Relaxed structures: BaSnF4

Sheets with different numbers of (001) layers were taken from layered BaSnF4, stacked as in the bulk. Indices refer to the conventional cell of the ordered crystal (P4/nmm). Each sheet stands free in vacuum, and its atoms and in-plane lattice relaxed.

BaSnF4 (P4/nmm), relaxed in rev-vdW-DF2 (Quantum ESPRESSO):
{"group": "P4/nmm", "origin": 2, "cell": {"a": 4.394, "c": 10.898}, "sites": [["Ba", "2c", 0.25, 0.25, 0.6344], ["F", "2b", 0.25, 0.75, 0.5], ["F", "2c", 0.25, 0.25, 0.3157], ["F", "4f", 0.25, 0.75, 0.1822], ["Sn", "2c", 0.25, 0.25, 0.1233]]}

A sheet of BaSnF4 (P4/nmm), 1 layer, unstable to distortion according to a learned potential, relaxed in r2SCAN+D3(BJ) (VASP):
12
Lattice="4.3129 0 0 0 4.3129 0 0 0 21.2105" pbc="T T F"
Sn 0 2.156 6.446
F 0 0 7.119
F 2.156 2.156 7.119
F 0 2.156 8.535
Ba 2.156 0 9.118
F 0 0 10.605
F 2.156 2.156 10.605
Ba 0 2.156 12.092
F 2.156 0 12.675
F 0 0 14.091
F 2.156 2.156 14.091
Sn 2.156 0 14.764

A sheet of BaSnF4 (P4/nmm), 2 layers, relaxed in r2SCAN+D3(BJ) (VASP):
24
Lattice="4.3133 0 0 0 4.3133 0 0 0 32.1052" pbc="T T F"
Sn 0 2.157 6.451
F 0 0 7.123
F 2.157 2.157 7.123
F 0 2.157 8.54
Ba 2.157 0 9.121
F 0 0 10.607
F 2.157 2.157 10.607
Ba 0 2.157 12.091
F 2.157 0 12.662
F 0 0 14.079
F 2.157 2.157 14.079
Sn 2.157 0 14.748
Sn 0 2.157 17.357
F 0 0 18.027
F 2.157 2.157 18.027
F 0 2.157 19.443
Ba 2.157 0 20.014
F 0 0 21.498
F 2.157 2.157 21.498
Ba 0 2.157 22.984
F 2.157 0 23.565
F 0 0 24.982
F 2.157 2.157 24.982
Sn 2.157 0 25.655
